Relaxed structures: Y3InC

Biaxial strain was applied to Y3InC in the (110) plane. Positive strain is tensile. Indices refer to the conventional cell of the ordered crystal (Pm-3m). The atoms and the rest of the lattice relaxed, so that the only stress is the imposed one.

Y3InC (Pm-3m), relaxed in optB88-vdW (VASP):
{"group": "Pm-3m", "cell": {"a": 4.903}, "sites": [["C", "1b", 0.5, 0.5, 0.5], ["In", "1a", 0, 0, 0], ["Y", "3c", 0, 0.5, 0.5]]}

Y3InC (Pm-3m), -2.4% biaxial strain in the (110) plane, relaxed in r2SCAN (VASP):
{"group": "Cmmm", "cell": {"a": 6.789, "b": 7.031, "c": 4.801}, "sites": [["C", "2c", 0, 0.5, 0.5], ["In", "2a", 0, 0, 0], ["Y", "2b", 0, 0.5, 0], ["Y", "4f", 0.25, 0.25, 0.5]]}

Y3InC (Pm-3m), -2.4% biaxial strain in the (110) plane, relaxed in PBEsol (GPAW):
{"group": "Cmmm", "cell": {"a": 6.709, "b": 6.96, "c": 4.744}, "sites": [["C", "2c", 0, 0.5, 0.5], ["In", "2a", 0, 0, 0], ["Y", "2b", 0, 0.5, 0], ["Y", "4f", 0.25, 0.25, 0.5]]}

Y3InC (Pm-3m), -1.2% biaxial strain in the (110) plane, relaxed in r2SCAN (VASP):
{"group": "Cmmm", "cell": {"a": 6.873, "b": 6.992, "c": 4.86}, "sites": [["C", "2c", 0, 0.5, 0.5], ["In", "2a", 0, 0, 0], ["Y", "2b", 0, 0.5, 0], ["Y", "4f", 0.25, 0.25, 0.5]]}

Y3InC (Pm-3m), -1.2% biaxial strain in the (110) plane, relaxed in PBEsol (GPAW):
{"group": "Cmmm", "cell": {"a": 6.791, "b": 6.915, "c": 4.802}, "sites": [["C", "2c", 0, 0.5, 0.5], ["In", "2a", 0, 0, 0], ["Y", "2b", 0, 0.5, 0], ["Y", "4f", 0.25, 0.25, 0.5]]}

Y3InC (Pm-3m), +1.2% biaxial strain in the (110) plane, relaxed in r2SCAN (VASP):
{"group": "Cmmm", "cell": {"a": 6.922, "b": 7.04, "c": 4.978}, "sites": [["C", "2c", 0, 0.5, 0.5], ["In", "2a", 0, 0, 0], ["Y", "2b", 0, 0.5, 0], ["Y", "4f", 0.25, 0.25, 0.5]]}

Y3InC (Pm-3m), +1.2% biaxial strain in the (110) plane, relaxed in PBEsol (GPAW):
{"group": "Cmmm", "cell": {"a": 6.835, "b": 6.956, "c": 4.919}, "sites": [["C", "2c", 0, 0.5, 0.5], ["In", "2a", 0, 0, 0], ["Y", "2b", 0, 0.5, 0], ["Y", "4f", 0.25, 0.25, 0.5]]}

Y3InC (Pm-3m), +2.4% biaxial strain in the (110) plane, relaxed in r2SCAN (VASP):
{"group": "Cmmm", "cell": {"a": 6.889, "b": 7.123, "c": 5.037}, "sites": [["C", "2c", 0, 0.5, 0.5], ["In", "2a", 0, 0, 0], ["Y", "2b", 0, 0.5, 0], ["Y", "4f", 0.25, 0.25, 0.5]]}

Y3InC (Pm-3m), +2.4% biaxial strain in the (110) plane, relaxed in PBEsol (GPAW):
{"group": "Cmmm", "cell": {"a": 6.798, "b": 7.039, "c": 4.977}, "sites": [["C", "2c", 0, 0.5, 0.5], ["In", "2a", 0, 0, 0], ["Y", "2b", 0, 0.5, 0], ["Y", "4f", 0.25, 0.25, 0.5]]}

Y3InC (Pm-3m), +2.4% biaxial strain in the (110) plane, relaxed in optB88-vdW (VASP):
{"group": "Cmmm", "cell": {"a": 6.857, "b": 7.1, "c": 5.021}, "sites": [["C", "2c", 0, 0.5, 0.5], ["In", "2a", 0, 0, 0], ["Y", "2b", 0, 0.5, 0], ["Y", "4f", 0.25, 0.25, 0.5]]}

Y3InC (Pm-3m), +2.4% biaxial strain in the (110) plane, other dimensions held, relaxed in r2SCAN (VASP):
{"group": "Cmmm", "cell": {"a": 6.956, "b": 7.123, "c": 5.037}, "sites": [["C", "2c", 0, 0.5, 0.5], ["In", "2a", 0, 0, 0], ["Y", "2b", 0, 0.5, 0], ["Y", "4f", 0.25, 0.25, 0.5]]}

Y3InC (Pm-3m), +2.4% biaxial strain in the (110) plane, other dimensions held, relaxed in PBEsol (GPAW):
{"group": "Cmmm", "cell": {"a": 6.874, "b": 7.039, "c": 4.977}, "sites": [["C", "2c", 0, 0.5, 0.5], ["In", "2a", 0, 0, 0], ["Y", "2b", 0, 0.5, 0], ["Y", "4f", 0.25, 0.25, 0.5]]}
